Crystal record: Y5OSe4 (I4/m)

This crystal was derived from La5CSe4 (I4) by replacing La by Y, then replacing C by O.

Method
Our DFT code relaxed the cell in r2SCAN, with our DFT code's soft PAW datasets, plane waves to 500 eV, Gaussian smearing of 0.1 eV. A copy was also relaxed with PBEsol (our DFT code) and the machine-learned potential MACE-MPA-0.

Computing times, on virtual CPUs of a shared AMD EPYC server
Method | k-points | One run
r2SCAN (our DFT code) | 6×6×6 | 42 s on 1 CPU
r2SCAN (VASP) | 6×6×6 | not given
PBEsol (our DFT code) | 6×6×6 | 31 s on 1 CPU
TASK (VASP) | 6×6×6 | not given
r2SCAN+D3(BJ)-ATM (our DFT code) | 6×6×6 | 38 s on 1 CPU
HSE06 (our DFT code) | 6×6×6 | 2 min on 8 CPUs
MACE-MPA-0 | n/a | under 1 s on 1 CPU
One run is the wall time to compute the 10-atom cell from scratch, at fixed geometry with those k-points, plus any analysis of its bands, orbitals and charges, which differs between methods.

The density of states is a broadened average over interpolated bands, and can be 20% or more from the value at the Fermi level itself.

Structure
Tetragonal, I4/m (No. 87), with a = 8.821 Å, c = 5.646 Å
O 2a (0, 0, 0)
Se 8h (0.410, 0.193, 0)
Y 2b (0, 0, 1/2), 8h (0.093, 0.261, 0)

Stability
At 0 K, MACE-MPA-0 finds it unstable, with imaginary vibration at the zone centre (down to 165i cm⁻¹).

Properties
Property | Method and value
Formation energy (eV/atom) | r2SCAN gives −2.099, PBEsol gives −1.959, MACE-MPA-0 gives −1.900
Volume per atom (Å³) | r2SCAN gives 21.96, PBEsol gives 21.17, MACE-MPA-0 gives 22.20
Bulk modulus (GPa) | PBEsol gives 89, MACE-MPA-0 gives 71
Density of states at E_F (states/eV per atom) | r2SCAN gives 0.52, PBEsol gives 0.52

It has no band gap in r2SCAN, and the states at the Fermi level are mainly Y d. It has none in HSE06 either.